Relaxed structures: CsKBe2Br6

Biaxial strain was applied to CsKBe2Br6 in the (100) plane. Positive strain is tensile. Indices refer to the conventional cell of the ordered crystal (Cm). The atoms and the rest of the lattice relaxed, so that the only stress is the imposed one.

CsKBe2Br6 (Cm), relaxed in r2SCAN (our DFT code):
{"group": "Cm", "cell": {"a": 14.142, "b": 7.42, "c": 6.168, "beta": 90.32}, "sites": [["Be", "2a", 0.0771, 0.5, 0.09], ["Be", "2a", 0.4274, 0, 0.5893], ["Br", "2a", 0.0745, 0.5, 0.4609], ["Br", "2a", 0.4304, 0, 0.9608], ["Br", "4b", 0.1496, 0.2574, 0.9991], ["Br", "4b", 0.3592, 0.2487, 0.4996], ["Cs", "2a", 0.1266, 0, 0.4965], ["K", "2a", 0.3464, 0.5, 0.9774]]}

CsKBe2Br6 (Cm), relaxed in PBEsol+D3(BJ) (VASP):
{"group": "Cm", "cell": {"a": 12.993, "b": 7.198, "c": 5.982, "beta": 90.47}, "sites": [["Be", "2a", 0.0768, 0.5, 0.0954], ["Be", "2a", 0.427, 0, 0.5939], ["Br", "2a", 0.0861, 0.5, 0.4709], ["Br", "2a", 0.4176, 0, 0.9697], ["Br", "4b", 0.151, 0.2498, 0.9932], ["Br", "4b", 0.3564, 0.2561, 0.493], ["Cs", "2a", 0.1167, 0, 0.4906], ["K", "2a", 0.3609, 0.5, 0.9795]]}

CsKBe2Br6 (Cm), relaxed in mBEEF (VASP):
{"group": "Cm", "cell": {"a": 14.56, "b": 7.465, "c": 6.215, "beta": 90.27}, "sites": [["Be", "2a", 0.0772, 0.5, 0.0868], ["Be", "2a", 0.4275, 0, 0.5862], ["Br", "2a", 0.0691, 0.5, 0.4533], ["Br", "2a", 0.4359, 0, 0.9538], ["Br", "4b", 0.1493, 0.2609, 0.0022], ["Br", "4b", 0.3603, 0.2462, 0.503], ["Cs", "2a", 0.1287, 0, 0.5002], ["K", "2a", 0.3424, 0.5, 0.9815]]}

CsKBe2Br6 (Cm), -1.5% biaxial strain in the (100) plane, relaxed in r2SCAN (our DFT code):
{"group": "Cm", "cell": {"a": 14.286, "b": 7.31, "c": 6.075, "beta": 90.29}, "sites": [["Be", "2a", 0.0779, 0.5, 0.0894], ["Be", "2a", 0.4266, 0, 0.5884], ["Br", "2a", 0.0731, 0.5, 0.4632], ["Br", "2a", 0.4318, 0, 0.963], ["Br", "4b", 0.1507, 0.2558, 0.9973], ["Br", "4b", 0.3584, 0.2509, 0.4975], ["Cs", "2a", 0.126, 0, 0.4958], ["K", "2a", 0.3465, 0.5, 0.9829]]}

CsKBe2Br6 (Cm), -1.5% biaxial strain in the (100) plane, relaxed in PBEsol (our DFT code):
{"group": "Cm", "cell": {"a": 14.263, "b": 7.217, "c": 5.987, "beta": 90.26}, "sites": [["Be", "2a", 0.0771, 0.5, 0.0901], ["Be", "2a", 0.4268, 0, 0.5893], ["Br", "2a", 0.0729, 0.5, 0.4657], ["Br", "2a", 0.4314, 0, 0.9655], ["Br", "4b", 0.1504, 0.2542, 0.9961], ["Br", "4b", 0.358, 0.2524, 0.4968], ["Cs", "2a", 0.1308, 0, 0.4943], ["K", "2a", 0.3442, 0.5, 0.9817]]}

CsKBe2Br6 (Cm), -1.5% biaxial strain in the (100) plane, relaxed in PBEsol+D3(BJ) (VASP):
{"group": "Cm", "cell": {"a": 13.106, "b": 7.09, "c": 5.892, "beta": 90.4}, "sites": [["Be", "2a", 0.0781, 0.5, 0.0947], ["Be", "2a", 0.4261, 0, 0.5931], ["Br", "2a", 0.0846, 0.5, 0.4738], ["Br", "2a", 0.4195, 0, 0.9727], ["Br", "4b", 0.1531, 0.2484, 0.9917], ["Br", "4b", 0.355, 0.2577, 0.4915], ["Cs", "2a", 0.1146, 0, 0.4898], ["K", "2a", 0.3612, 0.5, 0.982]]}

CsKBe2Br6 (Cm), -1.5% biaxial strain in the (100) plane, relaxed in mBEEF (VASP):
{"group": "Cm", "cell": {"a": 14.753, "b": 7.352, "c": 6.123, "beta": 90.25}, "sites": [["Be", "2a", 0.0776, 0.5, 0.0863], ["Be", "2a", 0.4268, 0, 0.5854], ["Br", "2a", 0.0674, 0.5, 0.4555], ["Br", "2a", 0.4374, 0, 0.9559], ["Br", "4b", 0.15, 0.2594, 0.0006], ["Br", "4b", 0.3598, 0.2483, 0.501], ["Cs", "2a", 0.1294, 0, 0.4996], ["K", "2a", 0.3418, 0.5, 0.9864]]}

CsKBe2Br6 (Cm), -0.75% biaxial strain in the (100) plane, relaxed in r2SCAN (our DFT code):
{"group": "Cm", "cell": {"a": 14.206, "b": 7.366, "c": 6.121, "beta": 90.31}, "sites": [["Be", "2a", 0.0775, 0.5, 0.0897], ["Be", "2a", 0.427, 0, 0.5888], ["Br", "2a", 0.0739, 0.5, 0.4621], ["Br", "2a", 0.4309, 0, 0.9619], ["Br", "4b", 0.1501, 0.2566, 0.9982], ["Br", "4b", 0.3589, 0.2498, 0.4985], ["Cs", "2a", 0.1264, 0, 0.4961], ["K", "2a", 0.3465, 0.5, 0.9804]]}

CsKBe2Br6 (Cm), -0.75% biaxial strain in the (100) plane, relaxed in PBEsol (our DFT code):
{"group": "Cm", "cell": {"a": 14.173, "b": 7.272, "c": 6.033, "beta": 90.28}, "sites": [["Be", "2a", 0.0769, 0.5, 0.0906], ["Be", "2a", 0.4271, 0, 0.5899], ["Br", "2a", 0.0738, 0.5, 0.4644], ["Br", "2a", 0.4306, 0, 0.9642], ["Br", "4b", 0.1499, 0.2549, 0.9971], ["Br", "4b", 0.3584, 0.2513, 0.4977], ["Cs", "2a", 0.1306, 0, 0.4947], ["K", "2a", 0.3444, 0.5, 0.9789]]}

CsKBe2Br6 (Cm), -0.75% biaxial strain in the (100) plane, relaxed in PBEsol+D3(BJ) (VASP):
{"group": "Cm", "cell": {"a": 13.047, "b": 7.144, "c": 5.937, "beta": 90.43}, "sites": [["Be", "2a", 0.0774, 0.5, 0.0951], ["Be", "2a", 0.4265, 0, 0.5935], ["Br", "2a", 0.0854, 0.5, 0.4724], ["Br", "2a", 0.4185, 0, 0.9712], ["Br", "4b", 0.1519, 0.2491, 0.9923], ["Br", "4b", 0.3557, 0.2569, 0.4923], ["Cs", "2a", 0.1158, 0, 0.4901], ["K", "2a", 0.3611, 0.5, 0.9809]]}

CsKBe2Br6 (Cm), -0.75% biaxial strain in the (100) plane, relaxed in mBEEF (VASP):
{"group": "Cm", "cell": {"a": 14.657, "b": 7.408, "c": 6.169, "beta": 90.26}, "sites": [["Be", "2a", 0.0774, 0.5, 0.0866], ["Be", "2a", 0.4271, 0, 0.5858], ["Br", "2a", 0.0682, 0.5, 0.4543], ["Br", "2a", 0.4367, 0, 0.9548], ["Br", "4b", 0.1496, 0.2601, 0.0014], ["Br", "4b", 0.3601, 0.2473, 0.502], ["Cs", "2a", 0.1291, 0, 0.4999], ["K", "2a", 0.3421, 0.5, 0.9844]]}

CsKBe2Br6 (Cm), +0.75% biaxial strain in the (100) plane, relaxed in r2SCAN (our DFT code):
{"group": "Cm", "cell": {"a": 14.083, "b": 7.477, "c": 6.214, "beta": 90.34}, "sites": [["Be", "2a", 0.0769, 0.5, 0.0904], ["Be", "2a", 0.4277, 0, 0.5899], ["Br", "2a", 0.0751, 0.5, 0.4599], ["Br", "2a", 0.4299, 0, 0.9598], ["Br", "4b", 0.1492, 0.2584, 0.0003], ["Br", "4b", 0.3595, 0.2474, 0.501], ["Cs", "2a", 0.1267, 0, 0.4969], ["K", "2a", 0.3462, 0.5, 0.9729]]}

CsKBe2Br6 (Cm), +0.75% biaxial strain in the (100) plane, relaxed in PBEsol (our DFT code):
{"group": "Cm", "cell": {"a": 14.043, "b": 7.382, "c": 6.124, "beta": 90.28}, "sites": [["Be", "2a", 0.0764, 0.5, 0.0915], ["Be", "2a", 0.4278, 0, 0.5913], ["Br", "2a", 0.075, 0.5, 0.4619], ["Br", "2a", 0.4296, 0, 0.9619], ["Br", "4b", 0.1491, 0.2566, 0.9993], ["Br", "4b", 0.3591, 0.2489, 0.5001], ["Cs", "2a", 0.1308, 0, 0.4955], ["K", "2a", 0.3441, 0.5, 0.9717]]}

CsKBe2Br6 (Cm), +0.75% biaxial strain in the (100) plane, relaxed in PBEsol+D3(BJ) (VASP):
{"group": "Cm", "cell": {"a": 12.944, "b": 7.252, "c": 6.026, "beta": 90.52}, "sites": [["Be", "2a", 0.0763, 0.5, 0.0958], ["Be", "2a", 0.4274, 0, 0.5942], ["Br", "2a", 0.0867, 0.5, 0.4695], ["Br", "2a", 0.4169, 0, 0.9682], ["Br", "4b", 0.1502, 0.2507, 0.9942], ["Br", "4b", 0.357, 0.255, 0.4939], ["Cs", "2a", 0.1175, 0, 0.491], ["K", "2a", 0.3608, 0.5, 0.9776]]}

CsKBe2Br6 (Cm), +0.75% biaxial strain in the (100) plane, relaxed in mBEEF (VASP):
{"group": "Cm", "cell": {"a": 14.475, "b": 7.52, "c": 6.262, "beta": 90.29}, "sites": [["Be", "2a", 0.077, 0.5, 0.0874], ["Be", "2a", 0.4278, 0, 0.5869], ["Br", "2a", 0.0698, 0.5, 0.4526], ["Br", "2a", 0.4354, 0, 0.9531], ["Br", "4b", 0.1491, 0.2617, 0.0036], ["Br", "4b", 0.3605, 0.245, 0.5043], ["Cs", "2a", 0.1283, 0, 0.5009], ["K", "2a", 0.3424, 0.5, 0.9758]]}

CsKBe2Br6 (Cm), +1.5% biaxial strain in the (100) plane, relaxed in r2SCAN (our DFT code):
{"group": "Cm", "cell": {"a": 14.032, "b": 7.533, "c": 6.26, "beta": 90.35}, "sites": [["Be", "2a", 0.0767, 0.5, 0.0908], ["Be", "2a", 0.4281, 0, 0.5906], ["Br", "2a", 0.0755, 0.5, 0.4588], ["Br", "2a", 0.4296, 0, 0.9589], ["Br", "4b", 0.1489, 0.2593, 0.0016], ["Br", "4b", 0.3597, 0.246, 0.5024], ["Cs", "2a", 0.1268, 0, 0.4973], ["K", "2a", 0.3459, 0.5, 0.9679]]}

CsKBe2Br6 (Cm), +1.5% biaxial strain in the (100) plane, relaxed in PBEsol (our DFT code):
{"group": "Cm", "cell": {"a": 13.986, "b": 7.436, "c": 6.169, "beta": 90.28}, "sites": [["Be", "2a", 0.0763, 0.5, 0.0921], ["Be", "2a", 0.4282, 0, 0.5923], ["Br", "2a", 0.0755, 0.5, 0.4608], ["Br", "2a", 0.4293, 0, 0.961], ["Br", "4b", 0.1488, 0.2576, 0.0006], ["Br", "4b", 0.3593, 0.2474, 0.5016], ["Cs", "2a", 0.1308, 0, 0.4958], ["K", "2a", 0.3437, 0.5, 0.9658]]}

CsKBe2Br6 (Cm), +1.5% biaxial strain in the (100) plane, relaxed in PBEsol+D3(BJ) (VASP):
{"group": "Cm", "cell": {"a": 12.899, "b": 7.306, "c": 6.071, "beta": 90.56}, "sites": [["Be", "2a", 0.0759, 0.5, 0.0961], ["Be", "2a", 0.4278, 0, 0.5946], ["Br", "2a", 0.0873, 0.5, 0.4681], ["Br", "2a", 0.4163, 0, 0.9667], ["Br", "4b", 0.1496, 0.2516, 0.9952], ["Br", "4b", 0.3575, 0.2539, 0.4949], ["Cs", "2a", 0.118, 0, 0.4914], ["K", "2a", 0.3606, 0.5, 0.9753]]}

CsKBe2Br6 (Cm), +1.5% biaxial strain in the (100) plane, relaxed in mBEEF (VASP):
{"group": "Cm", "cell": {"a": 14.399, "b": 7.576, "c": 6.309, "beta": 90.29}, "sites": [["Be", "2a", 0.0769, 0.5, 0.088], ["Be", "2a", 0.4282, 0, 0.5879], ["Br", "2a", 0.0705, 0.5, 0.4519], ["Br", "2a", 0.4349, 0, 0.9527], ["Br", "4b", 0.1489, 0.2626, 0.0047], ["Br", "4b", 0.3607, 0.2436, 0.5059], ["Cs", "2a", 0.1281, 0, 0.5009], ["K", "2a", 0.3423, 0.5, 0.9699]]}

CsKBe2Br6 (Cm), +1.5% biaxial strain in the (100) plane, other dimensions held, relaxed in r2SCAN (our DFT code):
{"group": "Cm", "cell": {"a": 14.144, "b": 7.533, "c": 6.26, "beta": 90.33}, "sites": [["Be", "2a", 0.0767, 0.5, 0.0904], ["Be", "2a", 0.4281, 0, 0.5904], ["Br", "2a", 0.0744, 0.5, 0.4583], ["Br", "2a", 0.4307, 0, 0.9586], ["Br", "4b", 0.1488, 0.2597, 0.0018], ["Br", "4b", 0.3598, 0.2457, 0.5029], ["Cs", "2a", 0.1281, 0, 0.4976], ["K", "2a", 0.3446, 0.5, 0.9677]]}

CsKBe2Br6 (Cm), +1.5% biaxial strain in the (100) plane, other dimensions held, relaxed in PBEsol (our DFT code):
{"group": "Cm", "cell": {"a": 14.104, "b": 7.436, "c": 6.169, "beta": 90.29}, "sites": [["Be", "2a", 0.0763, 0.5, 0.0917], ["Be", "2a", 0.4281, 0, 0.5918], ["Br", "2a", 0.0743, 0.5, 0.4603], ["Br", "2a", 0.4305, 0, 0.9604], ["Br", "4b", 0.1487, 0.2579, 0.001], ["Br", "4b", 0.3593, 0.2471, 0.5019], ["Cs", "2a", 0.1324, 0, 0.4963], ["K", "2a", 0.3424, 0.5, 0.9662]]}

CsKBe2Br6 (Cm), +1.5% biaxial strain in the (100) plane, other dimensions held, relaxed in PBEsol+D3(BJ) (VASP):
{"group": "Cm", "cell": {"a": 12.994, "b": 7.306, "c": 6.071, "beta": 90.48}, "sites": [["Be", "2a", 0.0761, 0.5, 0.0956], ["Be", "2a", 0.4277, 0, 0.5943], ["Br", "2a", 0.0862, 0.5, 0.4675], ["Br", "2a", 0.4175, 0, 0.9664], ["Br", "4b", 0.1498, 0.2518, 0.9953], ["Br", "4b", 0.3575, 0.2537, 0.4953], ["Cs", "2a", 0.1186, 0, 0.4916], ["K", "2a", 0.3592, 0.5, 0.9757]]}

CsKBe2Br6 (Cm), +1.5% biaxial strain in the (100) plane, other dimensions held, relaxed in mBEEF (VASP):
{"group": "Cm", "cell": {"a": 14.559, "b": 7.576, "c": 6.309, "beta": 90.27}, "sites": [["Be", "2a", 0.0767, 0.5, 0.0875], ["Be", "2a", 0.4282, 0, 0.5876], ["Br", "2a", 0.069, 0.5, 0.4511], ["Br", "2a", 0.4363, 0, 0.9521], ["Br", "4b", 0.1486, 0.2631, 0.0049], ["Br", "4b", 0.3609, 0.2433, 0.5065], ["Cs", "2a", 0.1302, 0, 0.5012], ["K", "2a", 0.3405, 0.5, 0.9701]]}
